Crystal record: Cr3W5 (Im-3m)

Cr3W5 was derived from V3W5 (Im-3m) by replacing V by Cr.

Method
Structure relaxed by r2SCAN in our DFT code. Relaxed separately: the hybrid HSE06 (our DFT code), PBEsol (our DFT code) and the machine-learned potential PET-OMat-S.

Computing times, on virtual CPUs of a shared Intel Xeon server
Method | k-points | One run
r2SCAN (our DFT code) | 9×9×9 | 2.9 min on 1 CPU
PBEsol (our DFT code) | 9×9×9 | 2 min on 1 CPU
r2SCAN+rVV10 (our DFT code) | 9×9×9 | 1.7 min on 1 CPU
rMS-RPBEl (VASP) | 9×9×9 | not given
HSE06 (our DFT code) | 7×7×7 | 2.3 min on 6 CPUs
PET-OMat-S | n/a | under 1 s on 1 CPU
PBEsol+DMFT (w2dynamics) | 12×12×12 | not given
One run is the wall time to compute the 8-atom cell from scratch, at fixed geometry with those k-points, plus any analysis of its bands, orbitals and charges, which differs between methods. DMFT's k-points and times are for primitive cells, which can have fewer atoms, and one run covers its bands and all the iterations of its loop.

The properties listed below are for a state with no moment on Cr. HSE06 tends to make a metal's bands too wide and its moments too large, so a GGA is often nearer to measurement. The density of states is a broadened average over interpolated bands, and can be 20% or more from the value at the Fermi level itself.

Properties
Property | r2SCAN | HSE06 | PBEsol | PET-OMat-S
Formation energy (eV/atom) | 0.155 | 0.409 | 0.069 | 0.063
Volume per atom (Å³) | 14.31 | 14.20 | 14.09 | 14.53
Bulk modulus (GPa) | n/a | 311 | 305 | 270
Density of states at E_F (states/eV per atom) | 0.48 | 0.28 | 0.57 | n/a
Shear modulus (GPa) | n/a | 178 | 147 | 126
Debye temperature from elasticity (K) | n/a | 460 | 420 | 391
Highest phonon at Γ (cm⁻¹) | 305 | 319 | 298 | 288

It has no band gap in r2SCAN, and the states at the Fermi level are mainly Cr d and W d. It has none in HSE06 either. Dynamical mean-field theory (PBEsol+DMFT in w2dynamics; U = 4.5 eV and J = 0.7 eV on Cr d) describes the paramagnet at 600 K. Such results depend on U and J. The paramagnet is a Fermi liquid. It has a mass enhancement of 1.1 and no large unscreened d moment.

Stability
At 0 K, r2SCAN finds no imaginary vibration at the zone centre. In r2SCAN it is unstable against its elements.

Structure
The crystal is cubic (Im-3m). Its primitive cell in fractional coordinates:
a, b, c = 5.298, 5.298, 5.298 Å; α, β, γ = 109.47°, 109.47°, 109.47°
Cr 0 0.5 0.5
Cr 0.5 0 0.5
Cr 0.5 0.5 0
W 0 0 0
W 0.5 0.5 0.5
W 0.5 0 0
W 0 0 0.5
W 0 0.5 0